Sr3Ru2FeO9 (Cmcm)

The starting structure is that of Ba3Ru2CuO9 (Cmcm), with Cu replaced by Fe, and Ba replaced by Sr.

VASP relaxed the atoms and the lattice in PBE+U, with PBE PAW potentials (O, Fe_pv, Sr_sv, Ru_pv), a 520 eV cutoff, Gaussian smearing of 0.05 eV, U = 5.3 eV on Fe d and 5×5×2 k-points along the computed cell's own vectors. r2SCAN was run once at that geometry, with no U, from the same starting spins. The spins are collinear and spin–orbit coupling is left out, so no moment has an orbital part. An atom's moment is the part within a sphere round it, so the atoms' moments needn't add up to the cell's. In a test, such moments on V to Ni lay typically 0.2 to 0.4 μB from measured ordered moments. In a test, a search of spin orders like the one below ended with antiparallel spins for three in four known antiferromagnets, and with parallel ones for seven in eight ferromagnets.

Computing times, on virtual CPUs of a shared Intel Xeon server
Method | k-points | Work | Runs | Total CPU time
PBE+U (VASP) | 5×5×2 | 1 cell of 30 atoms, relaxed | 6 | 7.2 h
r2SCAN (VASP) | 5×5×2 | 1 cell of 30 atoms, fixed geometry | 1 | 2.8 h
A total includes any relaxation, mostly from another method's geometry, and further runs for band edges, spin states, other properties or references, whose cells and meshes can differ.

A machine-learned potential finds that the relaxed structure, once disturbed, distorts and gains about 6 meV per atom or more. In a metal, r2SCAN tends to overstate moments. The PBE+U formation energy is against the pure elements, each relaxed by the same method but with no U on Fe. It includes the fitted corrections of Wang et al. (2021) that the Materials Project uses: −0.687 eV for each O and −2.256 eV for each Fe. In a test on known compounds, such values lay typically 0.05 eV per atom from measured enthalpies, and over 0.18 in one case of ten. It doesn't show whether the crystal is stable against other compounds.

The crystal is orthorhombic (Cmcm). Its 30-atom cell in POSCAR format:
Sr3Ru2FeO9
1.0
2.8222 -4.8833 0
2.8222 4.8833 0
0 0 13.8432
O Fe Sr Ru
18 2 6 4
Direct
0.8289 0.6681 0.9153
0.6681 0.8289 0.0847
0.1711 0.3319 0.4153
0.3319 0.1711 0.5847
0.1711 0.3319 0.0847
0.3319 0.1711 0.9153
0.8289 0.6681 0.5847
0.6681 0.8289 0.4153
0.1727 0.8273 0.0796
0.8273 0.1727 0.9204
0.8273 0.1727 0.5796
0.1727 0.8273 0.4204
0.4981 0.5019 0.25
0.5019 0.4981 0.75
0.4944 0.9952 0.25
0.9952 0.4944 0.75
0.5056 0.0048 0.75
0.0048 0.5056 0.25
0 0 0
0 0 0.5
0.6674 0.3326 0.09
0.3326 0.6674 0.91
0.3326 0.6674 0.59
0.6674 0.3326 0.41
0.9991 0.0009 0.75
0.0009 0.9991 0.25
0.6655 0.3345 0.8387
0.3345 0.6655 0.1613
0.3345 0.6655 0.3387
0.6655 0.3345 0.6613

Spin moments in μB, in the same order of atoms:
PBE+U: 0.17 0.17 0.17 0.17 0.17 0.17 0.17 0.17 0.17 0.17 0.17 0.17 0.11 0.11 0.11 0.11 0.11 0.11 4.22 4.22 0.00 0.00 0.00 0.00 0.00 0.00 1.03 1.03 1.03 1.03
r2SCAN: 0.19 0.19 0.19 0.19 0.19 0.19 0.19 0.19 0.18 0.18 0.18 0.18 0.11 0.11 0.11 0.11 0.11 0.11 3.97 3.97 0.00 0.00 0.00 0.00 0.00 0.00 1.12 1.12 1.12 1.12

Property | Method and value
Net spin moment of the 30-atom cell | PBE+U gives 15.99 μB, r2SCAN gives 15.98 μB
Formation energy | PBE+U gives −2.289 eV/atom
Volume | PBE+U gives 12.72 Å³ per atom

In PBE+U the state given has parallel spins, and no gap or one of under 0.1 eV. Its spins started with sizes of 5 μB on Fe and 2 μB on Ru. The crystal was first relaxed from a start with parallel spins, and two other patterns of signs were then tried at that geometry. The first state is the one given. The nearest other had antiparallel spins that don't cancel, with a net moment of 6.02 μB for this cell, and lay 18 meV per atom of Fe or Ru above it. An order that wasn't tried may lie lower. The relaxation kept the symmetry of the atoms and their starting spins. Any distortions of under 0.02 Å were then averaged out.